Relaxed structures: ZrPd2Si2

One point defect at a time was put into ZrPd2Si2: Si vacancy (5-fold site); Pd-on-Si antisite (5-fold site); Zr vacancy. The perfect cell has 30 atoms. Its lattice was held, and the atoms relaxed.

ZrPd2Si2 (Cmc21), relaxed in r2SCAN+D3(BJ)-ATM:
{"group": "Cmc2_1", "cell": {"a": 3.823, "b": 11.208, "c": 7.32}, "sites": [["Pd", "4a", 0, 0.1175, 0.8533], ["Pd", "4a", 0, 0.3155, 0.6149], ["Si", "4a", 0, 0.0534, 0.1783], ["Si", "4a", 0, 0.2507, 0.306], ["Zr", "4a", 0, 0.4101, 0.9997]]}

A neutral Si vacancy (5-fold site) in ZrPd2Si2 (Cmc21), 30-atom cell, relaxed in r2SCAN:
29
Lattice="5.7561 -5.6191 0 -5.7561 -5.6191 0 3.8374 0 -7.3408" pbc="T T T"
Zr 1.963 -4.687 -7.293
Zr 5.714 -4.668 -7.3
Pd -0.013 -6.935 -6.277
Pd 3.853 -6.942 -6.3
Pd 7.663 -6.945 -6.284
Si 1.924 -8.394 -5.941
Si 5.751 -8.428 -5.927
Si 3.835 -2.803 -5.91
Si 3.857 -5.024 -5
Si 7.657 -5.001 -4.99
Si 0 -5.027 -4.924
Pd 3.833 -9.193 -4.516
Pd 1.923 -3.564 -4.504
Pd 5.757 -3.529 -4.494
Zr -1.983 -6.648 -3.721
Zr 1.969 -6.647 -3.721
Zr 5.772 -6.636 -3.674
Pd 1.874 -9.882 -2.562
Pd 3.894 -4.271 -2.567
Pd -0.006 -4.426 -2.478
Si 3.854 -8.494 -2.239
Si -0.002 -8.093 -2.233
Si 1.907 -2.887 -2.225
Si -3.836 -6.236 -1.341
Si 3.83 -6.234 -1.335
Pd 1.906 -7.661 -0.864
Pd -1.902 -7.649 -0.863
Pd -0.004 -2.131 -0.849
Zr 0.003 -10.184 -0.036

A neutral Si vacancy (5-fold site) in ZrPd2Si2 (Cmc21), 30-atom cell, relaxed in PBEsol:
29
Lattice="5.7158 -5.5934 0 -5.7158 -5.5934 0 3.8105 0 -7.2999" pbc="T T T"
Zr 1.955 -4.677 -7.254
Zr 5.667 -4.658 -7.266
Pd 3.829 -6.922 -6.266
Pd 7.611 -6.919 -6.251
Pd -0.016 -6.907 -6.247
Si 1.91 -8.355 -5.912
Si 5.714 -8.394 -5.899
Si 3.805 -2.792 -5.878
Si 3.835 -5.009 -4.968
Si 7.599 -4.983 -4.962
Si -0.001 -5.014 -4.893
Pd 3.807 -9.148 -4.487
Pd 1.907 -3.55 -4.478
Pd 5.718 -3.502 -4.471
Zr -1.975 -6.608 -3.696
Zr 1.962 -6.607 -3.695
Zr 5.732 -6.603 -3.649
Pd 3.879 -4.233 -2.554
Pd 1.847 -9.821 -2.55
Pd -0.006 -4.428 -2.46
Si 3.83 -8.465 -2.223
Si -0.001 -8.033 -2.223
Si 1.89 -2.88 -2.212
Si -3.815 -6.198 -1.338
Si 3.809 -6.196 -1.335
Pd -1.893 -7.607 -0.858
Pd 1.897 -7.622 -0.858
Pd -0.004 -2.126 -0.845
Zr 0.001 -10.144 -0.027

A neutral Si vacancy (5-fold site) in ZrPd2Si2 (Cmc21), 30-atom cell, relaxed in r2SCAN+D3(BJ)-ATM:
29
Lattice="5.7349 -5.6041 0 -5.7349 -5.6041 0 3.8233 0 -7.3203" pbc="T T T"
Zr 1.956 -4.677 -7.272
Zr 5.692 -4.658 -7.28
Pd -0.015 -6.916 -6.262
Pd 3.84 -6.924 -6.285
Pd 7.635 -6.927 -6.267
Si 1.917 -8.373 -5.926
Si 5.731 -8.408 -5.912
Si 3.82 -2.799 -5.892
Si 3.844 -5.012 -4.986
Si 7.628 -4.988 -4.978
Si -0.001 -5.015 -4.912
Pd 3.82 -9.166 -4.501
Pd 1.914 -3.554 -4.489
Pd 5.737 -3.515 -4.48
Zr -1.978 -6.628 -3.711
Zr 1.964 -6.627 -3.71
Zr 5.751 -6.617 -3.662
Pd 1.863 -9.853 -2.554
Pd 3.883 -4.256 -2.558
Pd -0.006 -4.432 -2.463
Si 3.841 -8.472 -2.232
Si -0.001 -8.06 -2.229
Si 1.898 -2.879 -2.219
Si -3.824 -6.219 -1.34
Si 3.819 -6.216 -1.335
Pd -1.895 -7.624 -0.861
Pd 1.899 -7.638 -0.861
Pd -0.004 -2.132 -0.846
Zr 0.003 -10.157 -0.034

A neutral Pd-on-Si antisite (5-fold site) in ZrPd2Si2 (Cmc21), 30-atom cell, relaxed in r2SCAN:
30
Lattice="5.7561 -5.6191 0 -5.7561 -5.6191 0 3.8374 0 -7.3408" pbc="T T T"
Zr 3.833 -10.279 -7.321
Zr 5.688 -4.609 -7.338
Pd 7.658 -6.94 -6.257
Pd 3.833 -6.978 -6.214
Pd 0.009 -6.93 -6.245
Si 1.891 -8.421 -5.885
Si 3.859 -2.786 -5.927
Si 5.752 -8.427 -5.849
Si 3.872 -5.016 -5.016
Si 7.633 -5.026 -4.984
Si 0 -5.027 -4.939
Pd 1.978 -3.56 -4.566
Pd 3.774 -9.18 -4.544
Pd 5.749 -3.532 -4.469
Zr -1.959 -6.626 -3.678
Zr 1.944 -6.608 -3.659
Zr 5.759 -6.625 -3.651
Pd -0.002 -4.001 -2.731
Pd 1.911 -9.938 -2.602
Pd 3.842 -4.321 -2.61
Si 3.816 -8.4 -2.271
Si 1.944 -2.789 -2.278
Si -0.001 -8.417 -2.156
Pd 0.039 -6.179 -1.46
Si -3.788 -6.224 -1.299
Si 3.773 -6.222 -1.293
Pd 1.984 -7.88 -0.778
Pd -1.974 -7.834 -0.8
Pd -0.001 -2.007 -0.819
Zr -1.823 -4.646 -0.038

A neutral Pd-on-Si antisite (5-fold site) in ZrPd2Si2 (Cmc21), 30-atom cell, relaxed in PBEsol:
30
Lattice="5.7158 -5.5934 0 -5.7158 -5.5934 0 3.8105 0 -7.2999" pbc="T T T"
Zr 3.804 -10.238 -7.274
Zr 5.648 -4.593 -7.294
Pd 3.809 -6.954 -6.189
Pd 0.008 -6.905 -6.215
Pd 7.605 -6.918 -6.223
Si 1.878 -8.381 -5.853
Si 3.831 -2.775 -5.894
Si 5.713 -8.389 -5.818
Si 3.846 -5.004 -4.985
Si 7.578 -5.01 -4.957
Si 0.001 -5.012 -4.916
Pd 3.749 -9.135 -4.52
Pd 1.964 -3.542 -4.537
Pd 5.709 -3.51 -4.446
Zr -1.94 -6.587 -3.652
Zr 1.93 -6.572 -3.634
Zr 5.717 -6.593 -3.622
Pd -0.003 -3.991 -2.717
Pd 1.894 -9.884 -2.591
Pd 3.819 -4.292 -2.597
Si 3.788 -8.364 -2.26
Si 1.93 -2.778 -2.265
Si -0.001 -8.374 -2.147
Pd 0.037 -6.149 -1.45
Si -3.764 -6.186 -1.292
Si 3.748 -6.186 -1.285
Pd -1.958 -7.793 -0.798
Pd 1.967 -7.838 -0.777
Pd -0.001 -2.003 -0.816
Zr -1.812 -4.628 -0.031

A neutral Pd-on-Si antisite (5-fold site) in ZrPd2Si2 (Cmc21), 30-atom cell, relaxed in r2SCAN+D3(BJ)-ATM:
30
Lattice="5.7349 -5.6041 0 -5.7349 -5.6041 0 3.8233 0 -7.3203" pbc="T T T"
Zr 3.818 -10.253 -7.299
Zr 5.669 -4.597 -7.316
Pd 3.819 -6.961 -6.198
Pd 0.01 -6.913 -6.229
Pd 7.629 -6.923 -6.239
Si 1.884 -8.402 -5.87
Si 3.845 -2.781 -5.911
Si 5.731 -8.408 -5.832
Si 3.858 -5.005 -5.003
Si 7.605 -5.014 -4.972
Si 0 -5.016 -4.927
Pd 1.971 -3.548 -4.552
Pd 3.76 -9.155 -4.531
Pd 5.728 -3.52 -4.455
Zr -1.95 -6.608 -3.667
Zr 1.936 -6.59 -3.649
Zr 5.738 -6.607 -3.639
Pd -0.002 -3.992 -2.724
Pd 1.904 -9.91 -2.595
Pd 3.828 -4.308 -2.603
Si 3.802 -8.375 -2.265
Si 1.936 -2.779 -2.272
Si -0.001 -8.393 -2.151
Pd 0.039 -6.16 -1.455
Si -3.774 -6.205 -1.297
Si 3.758 -6.204 -1.29
Pd 1.975 -7.859 -0.775
Pd -1.965 -7.813 -0.798
Pd -0.001 -2.004 -0.817
Zr -1.819 -4.633 -0.035

A neutral Zr vacancy in ZrPd2Si2 (Cmc21), 30-atom cell, relaxed in r2SCAN:
29
Lattice="5.7561 -5.6191 0 -5.7561 -5.6191 0 3.8374 0 -7.3408" pbc="T T T"
Zr 1.91 -4.629 -7.326
Pd -0.003 -6.94 -6.268
Pd 3.823 -6.943 -6.284
Pd 1.933 -1.328 -6.269
Si 1.914 -8.427 -5.937
Si 5.758 -8.42 -5.921
Si 3.84 -2.811 -5.904
Si 0.004 -5.015 -4.974
Si 3.826 -5.013 -4.984
Si 7.691 -5.005 -5.006
Pd 5.765 -3.578 -4.551
Pd 3.858 -9.137 -4.512
Pd 1.892 -3.508 -4.474
Zr 1.911 -6.658 -3.697
Zr -1.897 -6.634 -3.674
Zr 5.747 -6.61 -3.652
Pd 1.934 -9.92 -2.619
Pd -0.001 -4.302 -2.57
Pd 3.828 -4.286 -2.601
Si -0.009 -8.42 -2.28
Si 3.855 -8.416 -2.242
Si 1.912 -2.869 -2.178
Si -3.844 -6.235 -1.329
Si 0.075 -6.198 -1.273
Si 3.76 -6.187 -1.285
Pd 1.919 -7.731 -0.851
Pd -1.907 -7.675 -0.85
Pd -0.018 -2.06 -0.827
Zr 0.003 -10.243 -0.007

A neutral Zr vacancy in ZrPd2Si2 (Cmc21), 30-atom cell, relaxed in PBEsol:
29
Lattice="5.7158 -5.5934 0 -5.7158 -5.5934 0 3.8105 0 -7.2999" pbc="T T T"
Zr 1.886 -4.613 -7.283
Pd -0.003 -6.918 -6.235
Pd 3.795 -6.926 -6.247
Pd 1.922 -1.337 -6.233
Si 1.896 -8.396 -5.913
Si 5.718 -8.379 -5.882
Si 3.818 -2.807 -5.882
Si 3.802 -5.004 -4.955
Si 7.633 -4.998 -4.976
Si 0.003 -5.002 -4.946
Pd 3.824 -9.102 -4.491
Pd 5.725 -3.563 -4.527
Pd 1.884 -3.499 -4.451
Zr -1.887 -6.602 -3.651
Zr 1.899 -6.622 -3.675
Zr 5.707 -6.58 -3.622
Pd 1.918 -9.865 -2.609
Pd -0.011 -4.27 -2.563
Pd 3.811 -4.255 -2.591
Si -0.004 -8.373 -2.269
Si 3.823 -8.369 -2.233
Si 1.899 -2.864 -2.162
Si -3.815 -6.197 -1.326
Si 0.088 -6.146 -1.253
Si 3.721 -6.136 -1.264
Pd 1.906 -7.701 -0.843
Pd -1.888 -7.63 -0.849
Pd -0.022 -2.041 -0.828
Zr 0.015 -10.202 -0.005

A neutral Zr vacancy in ZrPd2Si2 (Cmc21), 30-atom cell, relaxed in r2SCAN+D3(BJ)-ATM:
29
Lattice="5.7349 -5.6041 0 -5.7349 -5.6041 0 3.8233 0 -7.3203" pbc="T T T"
Zr 1.903 -4.618 -7.304
Pd -0.003 -6.922 -6.252
Pd 3.811 -6.925 -6.266
Pd 1.924 -1.325 -6.252
Si 1.906 -8.407 -5.922
Si 5.737 -8.4 -5.904
Si 3.826 -2.806 -5.889
Si 0.004 -5.004 -4.961
Si 3.813 -5.001 -4.972
Si 7.661 -4.994 -4.994
Pd 3.843 -9.112 -4.499
Pd 5.744 -3.568 -4.539
Pd 1.886 -3.496 -4.459
Zr -1.892 -6.616 -3.662
Zr 1.905 -6.638 -3.686
Zr 5.726 -6.592 -3.639
Pd 1.926 -9.893 -2.613
Pd -0.003 -4.289 -2.564
Pd 3.816 -4.274 -2.594
Si -0.008 -8.393 -2.275
Si 3.84 -8.389 -2.236
Si 1.905 -2.864 -2.166
Si -3.829 -6.217 -1.328
Si 0.079 -6.177 -1.268
Si 3.742 -6.167 -1.28
Pd -1.898 -7.656 -0.847
Pd 1.912 -7.714 -0.847
Pd -0.019 -2.056 -0.825
Zr 0.003 -10.217 -0.007
